Relaxed structures: TaMoS3Te

In TaMoS3Te, every Mo atom was replaced by Zr or Re. Each began in the structure of TaMoS3Te, and the atoms and the lattice relaxed within its symmetry.

TaMoS3Te (P3m1), spin-polarized, relaxed in rVV10 (our DFT code):
{"group": "P3m1", "cell": {"a": 3.367, "c": 12.883}, "sites": [["Mo", "1b", "1/3", "2/3", 0.7414], ["S", "1b", "1/3", "2/3", 0.39], ["S", "1c", "2/3", "1/3", 0.6226], ["S", "1c", "2/3", "1/3", 0.8603], ["Ta", "1c", "2/3", "1/3", 0.2726], ["Te", "1b", "1/3", "2/3", 0.1131]]}

TaMoS3Te (P3m1), spin-polarized, relaxed in optB86b-vdW (VASP) (doubtful):
{"group": "P3m1", "cell": {"a": 3.302, "c": 12.823}, "sites": [["Mo", "1b", "1/3", "2/3", 0.7418], ["S", "1b", "1/3", "2/3", 0.391], ["S", "1c", "2/3", "1/3", 0.6228], ["S", "1c", "2/3", "1/3", 0.861], ["Ta", "1c", "2/3", "1/3", 0.2725], ["Te", "1b", "1/3", "2/3", 0.1109]]}

TaZrS3Te (P3m1), relaxed in rVV10 (our DFT code):
{"group": "P3m1", "cell": {"a": 3.574, "c": 12.651}, "sites": [["S", "1b", "1/3", "2/3", 0.3863], ["S", "1c", "2/3", "1/3", 0.6149], ["S", "1c", "2/3", "1/3", 0.8657], ["Ta", "1c", "2/3", "1/3", 0.2749], ["Te", "1b", "1/3", "2/3", 0.119], ["Zr", "1b", "1/3", "2/3", 0.7391]]}

TaZrS3Te (P3m1), relaxed in optB86b-vdW (VASP):
{"group": "P3m1", "cell": {"a": 3.524, "c": 12.557}, "sites": [["S", "1b", "1/3", "2/3", 0.3871], ["S", "1c", "2/3", "1/3", 0.614], ["S", "1c", "2/3", "1/3", 0.866], ["Ta", "1c", "2/3", "1/3", 0.275], ["Te", "1b", "1/3", "2/3", 0.1192], ["Zr", "1b", "1/3", "2/3", 0.7387]]}

TaZrS3Te (P3m1), relaxed in r2SCAN+D3(BJ) (our DFT code):
{"group": "P3m1", "cell": {"a": 3.531, "c": 12.635}, "sites": [["S", "1b", "1/3", "2/3", 0.3845], ["S", "1c", "2/3", "1/3", 0.616], ["S", "1c", "2/3", "1/3", 0.8644], ["Ta", "1c", "2/3", "1/3", 0.2743], ["Te", "1b", "1/3", "2/3", 0.1216], ["Zr", "1b", "1/3", "2/3", 0.7392]]}

TaZrS3Te (P3m1), relaxed in HSE06+D3(BJ) (our DFT code):
{"group": "P3m1", "cell": {"a": 3.48, "c": 12.151}, "sites": [["S", "1b", "1/3", "2/3", 0.3888], ["S", "1c", "2/3", "1/3", 0.6124], ["S", "1c", "2/3", "1/3", 0.8699], ["Ta", "1c", "2/3", "1/3", 0.2736], ["Te", "1b", "1/3", "2/3", 0.1154], ["Zr", "1b", "1/3", "2/3", 0.7398]]}

TaReS3Te (P3m1), spin-polarized, unstable to distortion according to a learned potential, relaxed in rVV10 (our DFT code):
{"group": "P3m1", "cell": {"a": 3.426, "c": 12.56}, "sites": [["Re", "1b", "1/3", "2/3", 0.7416], ["S", "1b", "1/3", "2/3", 0.3907], ["S", "1c", "2/3", "1/3", 0.627], ["S", "1c", "2/3", "1/3", 0.8562], ["Ta", "1c", "2/3", "1/3", 0.2722], ["Te", "1b", "1/3", "2/3", 0.1124]]}

TaReS3Te (P3m1), spin-polarized, unstable to distortion according to a learned potential, relaxed in optB86b-vdW (VASP):
{"group": "P3m1", "cell": {"a": 3.378, "c": 12.447}, "sites": [["Re", "1b", "1/3", "2/3", 0.7423], ["S", "1b", "1/3", "2/3", 0.3906], ["S", "1c", "2/3", "1/3", 0.6272], ["S", "1c", "2/3", "1/3", 0.8574], ["Ta", "1c", "2/3", "1/3", 0.2712], ["Te", "1b", "1/3", "2/3", 0.1112]]}

TaReS3Te (P3m1), spin-polarized, unstable to distortion according to a learned potential, relaxed in r2SCAN+D3(BJ) (our DFT code) (doubtful):
{"group": "P3m1", "cell": {"a": 3.374, "c": 12.518}, "sites": [["Re", "1b", "1/3", "2/3", 0.7415], ["S", "1b", "1/3", "2/3", 0.3897], ["S", "1c", "2/3", "1/3", 0.6285], ["S", "1c", "2/3", "1/3", 0.8543], ["Ta", "1c", "2/3", "1/3", 0.272], ["Te", "1b", "1/3", "2/3", 0.114]]}

TaReS3Te (P3m1), spin-polarized, unstable to distortion according to a learned potential, relaxed in HSE06+D3(BJ) (our DFT code):
{"group": "P3m1", "cell": {"a": 3.322, "c": 12.012}, "sites": [["Re", "1b", "1/3", "2/3", 0.7429], ["S", "1b", "1/3", "2/3", 0.3941], ["S", "1c", "2/3", "1/3", 0.6255], ["S", "1c", "2/3", "1/3", 0.8603], ["Ta", "1c", "2/3", "1/3", 0.2706], ["Te", "1b", "1/3", "2/3", 0.1066]]}

TaZrS3Te (P3m1), held on the lattice of TaMoS3Te, relaxed in rVV10 (our DFT code):
{"group": "P3m1", "cell": {"a": 3.367, "c": 12.883}, "sites": [["S", "1b", "1/3", "2/3", 0.3903], ["S", "1c", "2/3", "1/3", 0.6133], ["S", "1c", "2/3", "1/3", 0.8688], ["Ta", "1c", "2/3", "1/3", 0.2738], ["Te", "1b", "1/3", "2/3", 0.1137], ["Zr", "1b", "1/3", "2/3", 0.7401]]}

TaZrS3Te (P3m1), held on the lattice of TaMoS3Te, relaxed in optB86b-vdW (VASP):
{"group": "P3m1", "cell": {"a": 3.305, "c": 12.811}, "sites": [["S", "1b", "1/3", "2/3", 0.3913], ["S", "1c", "2/3", "1/3", 0.6132], ["S", "1c", "2/3", "1/3", 0.8705], ["Ta", "1c", "2/3", "1/3", 0.2737], ["Te", "1b", "1/3", "2/3", 0.1104], ["Zr", "1b", "1/3", "2/3", 0.7409]]}

TaZrS3Te (P3m1), held on the lattice of TaMoS3Te, relaxed in r2SCAN+D3(BJ) (our DFT code):
{"group": "P3m1", "cell": {"a": 3.32, "c": 12.789}, "sites": [["S", "1b", "1/3", "2/3", 0.3889], ["S", "1c", "2/3", "1/3", 0.6135], ["S", "1c", "2/3", "1/3", 0.8682], ["Ta", "1c", "2/3", "1/3", 0.2732], ["Te", "1b", "1/3", "2/3", 0.1159], ["Zr", "1b", "1/3", "2/3", 0.7401]]}

TaZrS3Te (P3m1), held on the lattice of TaMoS3Te, relaxed in HSE06+D3(BJ) (our DFT code):
{"group": "P3m1", "cell": {"a": 3.254, "c": 12.31}, "sites": [["S", "1b", "1/3", "2/3", 0.3952], ["S", "1c", "2/3", "1/3", 0.6095], ["S", "1c", "2/3", "1/3", 0.8742], ["Ta", "1c", "2/3", "1/3", 0.2739], ["Te", "1b", "1/3", "2/3", 0.1066], ["Zr", "1b", "1/3", "2/3", 0.7406]]}
